Relaxed structures: TaMnRuGa

One point defect at a time was put into TaMnRuGa: Ga-on-Ru antisite; Ta vacancy. The perfect cell has 32 atoms. Its lattice was held, and the atoms relaxed.

TaMnRuGa (F-43m), spin-polarized, relaxed in r2SCAN:
{"group": "F-43m", "cell": {"a": 6.071}, "sites": [["Ga", "4b", 0, 0, 0.5], ["Mn", "4d", 0.25, 0.25, 0.75], ["Ru", "4c", 0.25, 0.25, 0.25], ["Ta", "4a", 0, 0, 0]]}

A neutral Ga-on-Ru antisite in TaMnRuGa (F-43m), 32-atom cell, spin-polarized, relaxed in r2SCAN:
{"group": "F-43m", "cell": {"a": 12.142}, "sites": [["Ga", "4a", 0, 0, 0], ["Ga", "16e", 0.1229, 0.1229, 0.3771], ["Ga", "16e", 0.1276, 0.1276, 0.8724], ["Mn", "4c", 0.25, 0.25, 0.25], ["Mn", "4d", 0.25, 0.25, 0.75], ["Mn", "24f", 0, 0, 0.2474], ["Ru", "4b", 0, 0, 0.5], ["Ru", "24g", 0, 0.25, 0.25], ["Ta", "16e", 0.1251, 0.1251, 0.6251], ["Ta", "16e", 0.126, 0.126, 0.126]]}

A neutral Ga-on-Ru antisite in TaMnRuGa (F-43m), 32-atom cell, spin-polarized, relaxed in PBEsol:
{"group": "F-43m", "cell": {"a": 12.071}, "sites": [["Ga", "4a", 0, 0, 0], ["Ga", "16e", 0.1243, 0.1243, 0.3757], ["Ga", "16e", 0.1267, 0.1267, 0.8733], ["Mn", "4c", 0.25, 0.25, 0.25], ["Mn", "4d", 0.25, 0.25, 0.75], ["Mn", "24f", 0, 0, 0.2473], ["Ru", "4b", 0, 0, 0.5], ["Ru", "24g", 0.0009, 0.25, 0.75], ["Ta", "16e", 0.1249, 0.1249, 0.6249], ["Ta", "16e", 0.1279, 0.1279, 0.1279]]}

A neutral Ta vacancy in TaMnRuGa (F-43m), 32-atom cell, spin-polarized, relaxed in r2SCAN (doubtful):
{"group": "F-43m", "cell": {"a": 12.142}, "sites": [["Ga", "4c", 0.25, 0.25, 0.25], ["Ga", "4d", 0.25, 0.25, 0.75], ["Ga", "24f", 0, 0, 0.2598], ["Mn", "16e", 0.0927, 0.0927, 0.0927], ["Mn", "16e", 0.1256, 0.1256, 0.6256], ["Ru", "16e", 0.1256, 0.1256, 0.3744], ["Ru", "16e", 0.126, 0.126, 0.874], ["Ta", "4b", 0, 0, 0.5], ["Ta", "24g", 0.0005, 0.25, 0.25]]}

A neutral Ta vacancy in TaMnRuGa (F-43m), 32-atom cell, spin-polarized, relaxed in PBEsol:
{"group": "F-43m", "cell": {"a": 12.071}, "sites": [["Ga", "4c", 0.25, 0.25, 0.25], ["Ga", "4d", 0.25, 0.25, 0.75], ["Ga", "24f", 0, 0, 0.2584], ["Mn", "16e", 0.096, 0.096, 0.096], ["Mn", "16e", 0.1257, 0.1257, 0.6257], ["Ru", "16e", 0.124, 0.124, 0.876], ["Ru", "16e", 0.1257, 0.1257, 0.3743], ["Ta", "4b", 0, 0, 0.5], ["Ta", "24g", 0.0011, 0.25, 0.75]]}
